Relaxed structures: W2VCrN4

A uniaxial stress strained W2VCrN4 along [100]. Positive strain is tensile. Indices refer to the conventional cell of the ordered crystal (Pmm2). The atoms and the rest of the lattice relaxed, so that the only stress is the imposed one.

W2VCrN4 (Pmm2), relaxed in PBE (VASP):
{"group": "Pmm2", "cell": {"a": 2.805, "b": 11.091, "c": 4.836}, "sites": [["Cr", "2h", 0.5, 0.1243, 0.5044], ["N", "1a", 0, 0, 0.3377], ["N", "1b", 0, 0.5, 0.339], ["N", "1c", 0.5, 0, 0.8248], ["N", "1d", 0.5, 0.5, 0.8263], ["N", "2g", 0, 0.2487, 0.6608], ["N", "2h", 0.5, 0.2484, 0.1741], ["V", "2h", 0.5, 0.3737, 0.4992], ["W", "2g", 0, 0.1244, 0.9965], ["W", "2g", 0, 0.3744, 0.0013]]}

W2VCrN4 (Pmm2), -1% uniaxial strain along [100], relaxed in PBE (VASP):
{"group": "Pmm2", "cell": {"a": 2.777, "b": 11.11, "c": 4.851}, "sites": [["Cr", "2h", 0.5, 0.1243, 0.5045], ["N", "1a", 0, 0, 0.3368], ["N", "1b", 0, 0.5, 0.337], ["N", "1c", 0.5, 0, 0.8232], ["N", "1d", 0.5, 0.5, 0.8241], ["N", "2g", 0, 0.2486, 0.6621], ["N", "2h", 0.5, 0.2485, 0.1759], ["V", "2h", 0.5, 0.3738, 0.499], ["W", "2g", 0, 0.1244, 0.9968], ["W", "2g", 0, 0.3744, 0.0011]]}

W2VCrN4 (Pmm2), +1% uniaxial strain along [100], relaxed in PBE (VASP):
{"group": "Pmm2", "cell": {"a": 2.833, "b": 11.072, "c": 4.822}, "sites": [["Cr", "2h", 0.5, 0.1244, 0.5051], ["N", "1a", 0, 0, 0.3384], ["N", "1b", 0, 0.5, 0.3409], ["N", "1c", 0.5, 0, 0.8261], ["N", "1d", 0.5, 0.5, 0.8284], ["N", "2g", 0, 0.2488, 0.6594], ["N", "2h", 0.5, 0.2481, 0.1723], ["V", "2h", 0.5, 0.3736, 0.4988], ["W", "2g", 0, 0.1244, 0.9956], ["W", "2g", 0, 0.3744, 0.0018]]}

W2VCrN4 (Pmm2), +2% uniaxial strain along [100], relaxed in PBE (VASP):
{"group": "Pmm2", "cell": {"a": 2.861, "b": 11.054, "c": 4.808}, "sites": [["Cr", "2h", 0.5, 0.1241, 0.504], ["N", "1a", 0, 0, 0.3396], ["N", "1b", 0, 0.5, 0.3424], ["N", "1c", 0.5, 0, 0.8278], ["N", "1d", 0.5, 0.5, 0.8303], ["N", "2g", 0, 0.2488, 0.6582], ["N", "2h", 0.5, 0.2482, 0.1708], ["V", "2h", 0.5, 0.3735, 0.4995], ["W", "2g", 0, 0.1244, 0.9958], ["W", "2g", 0, 0.3743, 0.0017]]}

W2VCrN4 (Pmm2), +2% uniaxial strain along [100], other dimensions held, relaxed in PBE (VASP):
{"group": "Pmm2", "cell": {"a": 2.861, "b": 11.091, "c": 4.837}, "sites": [["Cr", "2h", 0.5, 0.1243, 0.506], ["N", "1a", 0, 0, 0.338], ["N", "1b", 0, 0.5, 0.3412], ["N", "1c", 0.5, 0, 0.8273], ["N", "1d", 0.5, 0.5, 0.8298], ["N", "2g", 0, 0.249, 0.6591], ["N", "2h", 0.5, 0.248, 0.171], ["V", "2h", 0.5, 0.3736, 0.4989], ["W", "2g", 0, 0.1244, 0.9947], ["W", "2g", 0, 0.3743, 0.0021]]}
